Relaxed structures: HfCu2Al

In HfCu2Al, one Cu atom in 16 was replaced by Zn, Ag or Au. All runs used one cell of 32 atoms, in which the atoms and the lattice relaxed.

HfCu2Al (Fm-3m), relaxed in r2SCAN (our DFT code):
{"group": "Fm-3m", "cell": {"a": 6.16}, "sites": [["Al", "4b", 0, 0, 0.5], ["Cu", "8c", 0.25, 0.25, 0.25], ["Hf", "4a", 0, 0, 0]]}

HfCu2Al (Fm-3m), relaxed in SOGGA (VASP):
{"group": "Fm-3m", "cell": {"a": 6.121}, "sites": [["Al", "4b", 0, 0, 0.5], ["Cu", "8c", 0.25, 0.25, 0.25], ["Hf", "4a", 0, 0, 0]]}

HfCu2Al (Fm-3m), relaxed in HSE06 (our DFT code):
{"group": "Fm-3m", "cell": {"a": 6.198}, "sites": [["Al", "4b", 0, 0, 0.5], ["Cu", "8c", 0.25, 0.25, 0.25], ["Hf", "4a", 0, 0, 0]]}

Zn substituting for Cu in HfCu2Al (Fm-3m), 1 in 16, relaxed in r2SCAN (our DFT code):
{"group": "F-43m", "cell": {"a": 12.343}, "sites": [["Al", "16e", 0.1248, 0.1248, 0.3752], ["Al", "16e", 0.1266, 0.1266, 0.8734], ["Cu", "4b", 0, 0, 0.5], ["Cu", "4c", 0.25, 0.25, 0.25], ["Cu", "4d", 0.25, 0.25, 0.75], ["Cu", "24f", 0, 0, 0.2488], ["Cu", "24g", 0.001, 0.25, 0.75], ["Hf", "16e", 0.1245, 0.1245, 0.6245], ["Hf", "16e", 0.1266, 0.1266, 0.1266], ["Zn", "4a", 0, 0, 0]]}

Zn substituting for Cu in HfCu2Al (Fm-3m), 1 in 16, relaxed in PBEsol (our DFT code):
{"group": "F-43m", "cell": {"a": 12.298}, "sites": [["Al", "16e", 0.1248, 0.1248, 0.3752], ["Al", "16e", 0.1267, 0.1267, 0.8733], ["Cu", "4b", 0, 0, 0.5], ["Cu", "4c", 0.25, 0.25, 0.25], ["Cu", "4d", 0.25, 0.25, 0.75], ["Cu", "24f", 0, 0, 0.2488], ["Cu", "24g", 0.001, 0.25, 0.75], ["Hf", "16e", 0.1245, 0.1245, 0.6245], ["Hf", "16e", 0.1265, 0.1265, 0.1265], ["Zn", "4a", 0, 0, 0]]}

Zn substituting for Cu in HfCu2Al (Fm-3m), 1 in 16, relaxed in SOGGA (VASP):
{"group": "F-43m", "cell": {"a": 12.266}, "sites": [["Al", "16e", 0.1248, 0.1248, 0.3752], ["Al", "16e", 0.1266, 0.1266, 0.8734], ["Cu", "4b", 0, 0, 0.5], ["Cu", "4c", 0.25, 0.25, 0.25], ["Cu", "4d", 0.25, 0.25, 0.75], ["Cu", "24f", 0, 0, 0.2488], ["Cu", "24g", 0.001, 0.25, 0.75], ["Hf", "16e", 0.1245, 0.1245, 0.6245], ["Hf", "16e", 0.1265, 0.1265, 0.1265], ["Zn", "4a", 0, 0, 0]]}

Zn substituting for Cu in HfCu2Al (Fm-3m), 1 in 16, relaxed in HSE06 (our DFT code):
{"group": "F-43m", "cell": {"a": 12.421}, "sites": [["Al", "16e", 0.1248, 0.1248, 0.3752], ["Al", "16e", 0.1268, 0.1268, 0.8732], ["Cu", "4b", 0, 0, 0.5], ["Cu", "4c", 0.25, 0.25, 0.25], ["Cu", "4d", 0.25, 0.25, 0.75], ["Cu", "24f", 0, 0, 0.2488], ["Cu", "24g", 0.0011, 0.25, 0.75], ["Hf", "16e", 0.1245, 0.1245, 0.6245], ["Hf", "16e", 0.1267, 0.1267, 0.1267], ["Zn", "4a", 0, 0, 0]]}

Ag substituting for Cu in HfCu2Al (Fm-3m), 1 in 16, relaxed in r2SCAN (our DFT code):
{"group": "F-43m", "cell": {"a": 12.376}, "sites": [["Ag", "4a", 0, 0, 0], ["Al", "16e", 0.1242, 0.1242, 0.3758], ["Al", "16e", 0.1273, 0.1273, 0.8727], ["Cu", "4b", 0, 0, 0.5], ["Cu", "4c", 0.25, 0.25, 0.25], ["Cu", "4d", 0.25, 0.25, 0.75], ["Cu", "24f", 0, 0, 0.2484], ["Cu", "24g", 0.0024, 0.25, 0.75], ["Hf", "16e", 0.124, 0.124, 0.624], ["Hf", "16e", 0.129, 0.129, 0.129]]}

Ag substituting for Cu in HfCu2Al (Fm-3m), 1 in 16, relaxed in PBEsol (our DFT code):
{"group": "F-43m", "cell": {"a": 12.328}, "sites": [["Ag", "4a", 0, 0, 0], ["Al", "16e", 0.1242, 0.1242, 0.3758], ["Al", "16e", 0.1272, 0.1272, 0.8728], ["Cu", "4b", 0, 0, 0.5], ["Cu", "4c", 0.25, 0.25, 0.25], ["Cu", "4d", 0.25, 0.25, 0.75], ["Cu", "24f", 0, 0, 0.2483], ["Cu", "24g", 0.0024, 0.25, 0.75], ["Hf", "16e", 0.124, 0.124, 0.624], ["Hf", "16e", 0.129, 0.129, 0.129]]}

Ag substituting for Cu in HfCu2Al (Fm-3m), 1 in 16, relaxed in SOGGA (VASP):
{"group": "F-43m", "cell": {"a": 12.293}, "sites": [["Ag", "4a", 0, 0, 0], ["Al", "16e", 0.1243, 0.1243, 0.3757], ["Al", "16e", 0.1272, 0.1272, 0.8729], ["Cu", "4b", 0, 0, 0.5], ["Cu", "4c", 0.25, 0.25, 0.25], ["Cu", "4d", 0.25, 0.25, 0.75], ["Cu", "24f", 0, 0, 0.2482], ["Cu", "24g", 0.0024, 0.25, 0.75], ["Hf", "16e", 0.124, 0.124, 0.624], ["Hf", "16e", 0.1289, 0.1289, 0.1289]]}

Ag substituting for Cu in HfCu2Al (Fm-3m), 1 in 16, relaxed in HSE06 (our DFT code):
{"group": "F-43m", "cell": {"a": 12.449}, "sites": [["Ag", "4a", 0, 0, 0], ["Al", "16e", 0.1243, 0.1243, 0.3757], ["Al", "16e", 0.1272, 0.1272, 0.8728], ["Cu", "4b", 0, 0, 0.5], ["Cu", "4c", 0.25, 0.25, 0.25], ["Cu", "4d", 0.25, 0.25, 0.75], ["Cu", "24f", 0, 0, 0.2483], ["Cu", "24g", 0.0024, 0.25, 0.75], ["Hf", "16e", 0.1239, 0.1239, 0.6239], ["Hf", "16e", 0.129, 0.129, 0.129]]}

Au substituting for Cu in HfCu2Al (Fm-3m), 1 in 16, relaxed in r2SCAN (our DFT code):
{"group": "F-43m", "cell": {"a": 12.381}, "sites": [["Al", "16e", 0.1244, 0.1244, 0.3756], ["Al", "16e", 0.1275, 0.1275, 0.8725], ["Au", "4a", 0, 0, 0], ["Cu", "4b", 0, 0, 0.5], ["Cu", "4c", 0.25, 0.25, 0.25], ["Cu", "4d", 0.25, 0.25, 0.75], ["Cu", "24f", 0, 0, 0.2509], ["Cu", "24g", 0.0022, 0.25, 0.75], ["Hf", "16e", 0.1242, 0.1242, 0.6242], ["Hf", "16e", 0.1287, 0.1287, 0.1287]]}

Au substituting for Cu in HfCu2Al (Fm-3m), 1 in 16, relaxed in PBEsol (our DFT code):
{"group": "F-43m", "cell": {"a": 12.334}, "sites": [["Al", "16e", 0.1244, 0.1244, 0.3756], ["Al", "16e", 0.1275, 0.1275, 0.8725], ["Au", "4a", 0, 0, 0], ["Cu", "4b", 0, 0, 0.5], ["Cu", "4c", 0.25, 0.25, 0.25], ["Cu", "4d", 0.25, 0.25, 0.75], ["Cu", "24f", 0, 0, 0.2505], ["Cu", "24g", 0.0022, 0.25, 0.75], ["Hf", "16e", 0.1242, 0.1242, 0.6242], ["Hf", "16e", 0.1287, 0.1287, 0.1287]]}

Au substituting for Cu in HfCu2Al (Fm-3m), 1 in 16, relaxed in SOGGA (VASP):
{"group": "F-43m", "cell": {"a": 12.299}, "sites": [["Al", "16e", 0.1244, 0.1244, 0.3756], ["Al", "16e", 0.1274, 0.1274, 0.8726], ["Au", "4a", 0, 0, 0], ["Cu", "4b", 0, 0, 0.5], ["Cu", "4c", 0.25, 0.25, 0.25], ["Cu", "4d", 0.25, 0.25, 0.75], ["Cu", "24f", 0, 0, 0.2503], ["Cu", "24g", 0.0022, 0.25, 0.75], ["Hf", "16e", 0.1242, 0.1242, 0.6242], ["Hf", "16e", 0.1286, 0.1286, 0.1286]]}

Au substituting for Cu in HfCu2Al (Fm-3m), 1 in 16, relaxed in HSE06 (our DFT code):
{"group": "F-43m", "cell": {"a": 12.452}, "sites": [["Al", "16e", 0.1245, 0.1245, 0.3755], ["Al", "16e", 0.1274, 0.1274, 0.8726], ["Au", "4a", 0, 0, 0], ["Cu", "4b", 0, 0, 0.5], ["Cu", "4c", 0.25, 0.25, 0.25], ["Cu", "4d", 0.25, 0.25, 0.75], ["Cu", "24f", 0, 0, 0.2505], ["Cu", "24g", 0.0022, 0.25, 0.75], ["Hf", "16e", 0.1241, 0.1241, 0.6241], ["Hf", "16e", 0.1286, 0.1286, 0.1286]]}
